Monoclinic In2Sb4TeSe7 from first principles

In2Sb4TeSe7 was built from InSb2Te4 (R-3m) by replacing 87.5% of the Te by Se in an ordered pattern.

How was it computed?
We optimised the atoms and lattice with plane-wave rev-vdW-DF2 in VASP, keeping the symmetry.

Computing times, on virtual CPUs of a shared Intel Xeon server
Method | k-points | One run
rev-vdW-DF2 (VASP) | 7×4×2 | 98 s on 8 CPUs
r2SCAN+D3(BJ) (VASP) | 7×4×2 | 7.2 min on 2 CPUs
MS1 (VASP) | 7×4×2 | 6.6 min on 2 CPUs
One run is the wall time to compute the 14-atom cell from scratch, at fixed geometry with those k-points, plus any analysis of its bands, orbitals and charges, which differs between methods.

The density of states is a broadened average over interpolated bands, and can be 20% or more from the value at the Fermi level itself. The k-mesh alone changes the proportions of a cell here by 0.9%, so axial ratios and single lattice constants are uncertain by about that much.

Where are the atoms?
The crystal is monoclinic (Pm). Its primitive cell in extended XYZ format, in Å:
14
Lattice="4.1445 0 0 0 7.1541 -0.0267 0 -2.4324 12.8212" pbc="T T T"
In 0 0.013 0.027
In 2.072 1.134 12.804
Sb 2.072 5.948 3.519
Sb 0 2.401 3.57
Sb 0 2.377 9.265
Sb 2.072 -1.279 9.286
Se 0 -0.034 5.08
Se 2.072 3.615 5.098
Se 0 4.709 7.726
Se 0 -0.05 11.124
Se 2.072 3.543 11.159
Se 2.072 1.206 1.73
Se 0 4.743 1.694
Te 2.072 1.149 7.494

What does the calculation predict?
Property | rev-vdW-DF2
Formation energy (eV/atom) | −0.292
Volume per atom (Å³) | 27.13
Density of states within 0.4 eV of E_F (states/eV per atom) | 0.38

It has no band gap in rev-vdW-DF2, and the states at the Fermi level are mainly Se p and In s.

What is known of its stability?
Its rev-vdW-DF2 energy of mixing from InSb2Te4 and InSb2Se4 in the R-3m structure is −3 meV/atom.